Mn4Ir3PtSn4 (P-43m)

This crystal was derived from UPtSn (F-43m) by replacing U by Mn, then replacing 75% of the Pt by Ir in an ordered pattern.

Our DFT code relaxed the cell in r2SCAN, with our DFT code's soft PAW datasets, plane waves to 500 eV, Gaussian smearing of 0.1 eV. A copy was also relaxed with PBEsol (our DFT code), the machine-learned potential PET-OMat-S and TM (VASP).

Computing times, on virtual CPUs of a shared AMD EPYC server
Method | k-points | One run
r2SCAN (our DFT code) | 5×5×5 | 1.9 min on 1 CPU
PBEsol (our DFT code) | 5×5×5 | 66 s on 1 CPU
TM (VASP) | 5×5×5 | not given
PET-OMat-S | n/a | under 1 s on 1 CPU
PBEsol+DMFT (w2dynamics) | 6×6×6 | not given
One run is the wall time to compute the 12-atom cell from scratch, at fixed geometry with those k-points, plus any analysis of its bands, orbitals and charges, which differs between methods. DMFT's k-points and times are for primitive cells, which can have fewer atoms, and one run covers its bands and all the iterations of its loop.

r2SCAN tends to overstate a metal's moments. The formation energy's elemental references include antiferromagnetic fcc Mn. TM is Tao and Mo's meta-GGA, which comes from an expansion of the density matrix. The density of states is a broadened average over interpolated bands, and can be 20% or more from the value at the Fermi level itself. Bulk Mn4Ir3PtSn4 was computed with parallel spins. At its relaxed geometry under PBEsol, the lower of two antiparallel starts ends about 95 meV per magnetic atom lower, so the moment, gap and stability given are not the ground state's.

Cubic, P-43m (No. 215), with a = 6.165 Å
Sn 4e (0.247, 0.247, 0.247)
Pt 1b (1/2, 1/2, 1/2)
Ir 3d (0, 0, 1/2)
Mn 4e (0.249, 0.249, 0.751)

At 0 K, PBEsol finds no imaginary vibration at the zone centre.

Property | r2SCAN | PBEsol | PET-OMat-S | TM
Formation energy (eV/atom) | −0.348 | −0.059 | −0.160 | −0.125
Spin moment per atom (μB) | 1.29 | 1.11 | n/a | 1.19
Volume per atom (Å³) | 19.52 | 18.71 | 19.51 | 18.93
Bulk modulus (GPa) | 126 | 130 | 108 | n/a
Density of states within 0.4 eV of E_F (states/eV per atom) | 0.64 | 0.81 | n/a | 0.76
Shear modulus (GPa) | 34 | 31 | 23 | n/a
Debye temperature from elasticity (K) | 225 | 215 | 185 | n/a

It has no band gap in r2SCAN. Dynamical mean-field theory (PBEsol+DMFT in w2dynamics; U = 6 eV and J = 0.76 eV on Mn d) describes the paramagnet at 600 K. Such results depend on U and J. The paramagnet is a bad metal, in which d electrons of Mn scatter too strongly to form quasiparticles, so it has no mass enhancement. It has unscreened d moments of up to 3.8 μB.